Computed properties of ScLuO3 (P-6m2)

ScLuO3 was derived from LaYO3 (P3; itself made from La2O3 by substitution) by replacing Y by Lu, then replacing La by Sc.

How was it computed?
Our DFT code relaxed the cell in r2SCAN, with our DFT code's soft PAW datasets, plane waves to 500 eV, Gaussian smearing of 0.02 eV. That geometry also served for the hybrid HSE06 (VASP). A copy was also relaxed with PBEsol (our DFT code).

Computing times, on virtual CPUs of a shared AMD EPYC server
Method | k-points | One run
r2SCAN (our DFT code) | 5×5×9 | 19 s on 1 CPU
PBEsol (our DFT code) | 5×5×9 | 12 s on 1 CPU
HLE17 (VASP) | 5×5×9 | not given
r2SCAN+D3(BJ) (our DFT code) | 5×5×9 | 9.5 s on 1 CPU
HSE06 (VASP) | 3×3×5 | not given
DD-r2SCANH (VASP) | 3×3×5 | not given
HSE06+BSE (VASP) | 5×5×8 | not given
One run is the wall time to compute the 5-atom cell from scratch, at fixed geometry with those k-points, plus any analysis of its bands, orbitals and charges, which differs between methods. One run of DD-r2SCANH (VASP) leaves out the run for its permittivity. The time of a method with +BSE in its name includes its semilocal bands and screening, but not the run whose gap it borrows.

Where are the atoms?
{"space_group": "P-6m2 (No. 187)", "abc_angstrom": [5.651, 5.651, 2.88], "angles": [90, 90, 120], "sites": [["O", "3j", 0.1616, 0.3231, 0], ["Lu", "1d", 0.3333, 0.6667, 0.5], ["Sc", "1b", 0, 0, 0.5]]}

Lu has 6 O at 2.21 Å; Sc has 6 O at 2.14 Å.

What does the calculation predict?
Property | r2SCAN | HSE06 | PBEsol
Band gap (eV) | 2.20 | 3.28 | 1.64
Formation energy (eV/atom) | −3.631 | n/a | −3.415
Volume per atom (Å³) | 15.93 | n/a | 15.72
Mean static permittivity | 11.8 | n/a | 12.6
Bulk modulus (GPa) | n/a | n/a | 136
Harmonic-mean electron mass (m_e) | 0.474 | n/a | 0.429

In r2SCAN the gap is indirect; the valence edge is mainly O p; the conduction edge is mainly Sc d and Lu d. The hybrid DD-r2SCANH in the program VASP disagrees on the band gap, giving 4.60 eV. HLE17 in the program VASP disagrees on the harmonic-mean electron mass, giving 0.620 m_e. Excitons were added by the Bethe-Salpeter equation (HSE06+BSE, in VASP), on r2SCAN bands moved rigidly to the gap of HSE06. The equation's k-mesh and limited bands can put its refractive index 5% off, or 10% near the absorption edge. HSE06's gap is often 1 to 3 eV too narrow in a wide-gap crystal, and about 1 eV in a thin film, which puts the excitons too low by as much, and an index up to 15% too high. In HSE06+BSE, the mean refractive index at 589 nm is 2.01.

What is known of its stability?
At 0 K, r2SCAN finds no imaginary vibration at the zone centre.